Crystal record: Dy2CoP2 (P-3m1)

The starting structure is that of Dy2NiAs2 (P63/mmc), with Ni replaced by Co, and As replaced by P.

Method
VASP relaxed the atoms and the lattice in PBE, with PBE PAW potentials (P, Co, Dy_3), a 520 eV cutoff, Gaussian smearing of 0.1 eV and 8×8×1 k-points along the computed cell's own vectors. The spins are collinear and spin–orbit coupling is left out, so no moment has an orbital part. An atom's moment is the part within a sphere round it, so the atoms' moments needn't add up to the cell's. In a test, a search of spin orders like the one below ended with antiparallel spins for three in four known antiferromagnets, and with parallel ones for seven in eight ferromagnets.

Computing times, on virtual CPUs of a shared Intel Xeon server
Method | k-points | Work | Runs | Total CPU time
PBE (VASP) | 8×8×1 | 1 cell of 20 atoms, relaxed | 8 | 3.8 h
A total includes any relaxation, mostly from another method's geometry, and further runs for band edges, spin states, other properties or references, whose cells and meshes can differ.

The relaxed crystal lies within 0.1 Å of the higher symmetry P63/mmc. In a test of crystals so near a higher symmetry, about one in twenty had stopped over 1 meV per atom short of its minimum. The 4f electrons of Dy are frozen in the core, as in Dy³⁺, so no computed moment includes theirs. By Hund's rules the free ion has 10 μB, from spin and orbit together, and a crystal's field can lower that. The PBE formation energy is against the pure elements, each relaxed by the same method, and has no fitted corrections. In a test on known compounds, such values lay typically 0.05 eV per atom from measured enthalpies, and over 0.18 in one case of ten. It doesn't show whether the crystal is stable against other compounds.

Structure
The crystal is trigonal (P-3m1). Its 20-atom cell in extended XYZ format, in Å:
20
Lattice="3.8985 0 0 -1.9492 3.3762 0 0 0 28.9985" pbc="T T T"
P 0 0 0
P 0 0 7.25
P 1.949 1.125 3.624
P 0 2.251 10.876
P 0 0 14.499
P 0 0 21.749
P 1.949 1.125 18.123
P 0 2.251 25.375
Co 0 0 10.867
Co 0 0 3.632
Co 0 0 25.367
Co 0 0 18.131
Dy 1.949 1.125 12.839
Dy 0 2.251 1.66
Dy 0 2.251 5.589
Dy 1.949 1.125 8.91
Dy 1.949 1.125 27.338
Dy 0 2.251 16.16
Dy 0 2.251 20.088
Dy 1.949 1.125 23.41

Spin moments in μB, without the 4f electrons of Dy, in the same order of atoms:
PBE: 0.00 0.00 0.02 0.02 0.00 0.00 −0.02 −0.02 0.42 0.42 −0.42 −0.42 −0.01 −0.01 −0.01 −0.01 0.01 0.01 0.01 0.01

Results
Net spin moment of the 20-atom cell, without the 4f electrons of Dy: PBE gives 0.00 μB
Formation energy: PBE gives −1.257 eV/atom
Volume: PBE gives 19.08 Å³ per atom

In PBE the state given has antiparallel spins that cancel, and no gap or one of under 0.1 eV. Its spins started with sizes of 2.5 μB on Co. The cell was doubled to hold this order. The crystal was first relaxed from a start with parallel spins, and two other patterns of signs were then tried at that geometry. The lower lay 4 meV per atom of Co below the first state, so it was relaxed in its turn and is the one given. The first had parallel spins, with a net moment of 1.43 μB for this cell. So small a difference leaves the true order open. The relaxation kept the symmetry of the atoms and their starting spins. Any distortions of under 0.02 Å were then averaged out. The crystal started in the space group P63/mmc and ended in P-3m1. That change may belong to this one state at 0 K, and need not be seen in a sample.